Computed properties of Rb2Zn2AsSb (P-6m2)

This crystal was derived from K2Zn2AsSb (P-6m2) by replacing K by Rb.

Structure relaxed by r2SCAN in the program VASP. Relaxed separately: the hybrid HSE06 (VASP), PBEsol (VASP) and the machine-learned potential PET-OMat-S.

Computing times, on virtual CPUs of a shared Intel Xeon server
Method | k-points | One run
r2SCAN (VASP) | 7×7×3 | not given
r2SCAN (GPAW) | 7×7×3 | 6.8 min on 2 CPUs
PBEsol (VASP) | 7×7×3 | not given
mBJ (VASP) | 7×7×3 | not given
PBE0 (VASP) | 4×4×2 | not given
HSE06 (VASP) | 4×4×2 | not given
PET-OMat-S | n/a | under 1 s on 1 CPU
One run is the wall time to compute the 6-atom cell from scratch, at fixed geometry with those k-points, plus any analysis of its bands, orbitals and charges, which differs between methods. Semilocal runs correct the energies, forces and stresses of PBE0 (VASP) and HSE06 (VASP) for a coarse k-mesh, and a single run's time leaves them out.

Spin-orbit coupling is left out of the properties listed below, though the crystal holds Sb. The HSE06 k-mesh is coarse, which can put its gap about 0.1 eV off.

The crystal is hexagonal (P-6m2). Its primitive cell in POSCAR format:
Rb2Zn2AsSb
1.0
4.4094 0 0
-2.2047 3.8186 0
0 0 11.0976
Rb Zn As Sb
2 2 1 1
Direct
0 0 0.2418
0 0 0.7582
0.3333 0.6667 0
0.6667 0.3333 0.5
0.6667 0.3333 0
0.3333 0.6667 0.5

Property | r2SCAN | HSE06 | PBEsol | PET-OMat-S
Band gap (eV) | 0.00 | 0.31 | 0.00 | n/a
Formation energy (eV/atom) | −0.516 | −0.473 | −0.362 | −0.385
Volume per atom (Å³) | 31.14 | 31.64 | 30.48 | 32.30
Bulk modulus (GPa) | n/a | n/a | 30 | 25
Shear modulus (GPa) | n/a | n/a | 19 | 18
Debye temperature from elasticity (K) | n/a | n/a | 216 | 213
Highest TO phonon at Γ (cm⁻¹) | n/a | n/a | 223 | 218

It has no band gap in r2SCAN. PBE0 typically makes a semiconductor's gap 0.5 eV too wide. The hybrid PBE0 in the program VASP disagrees on the band gap, giving 0.99 eV. mBJ in the program VASP disagrees on the band gap, giving 0.60 eV.

At 0 K, PBEsol finds no imaginary vibration at the zone centre.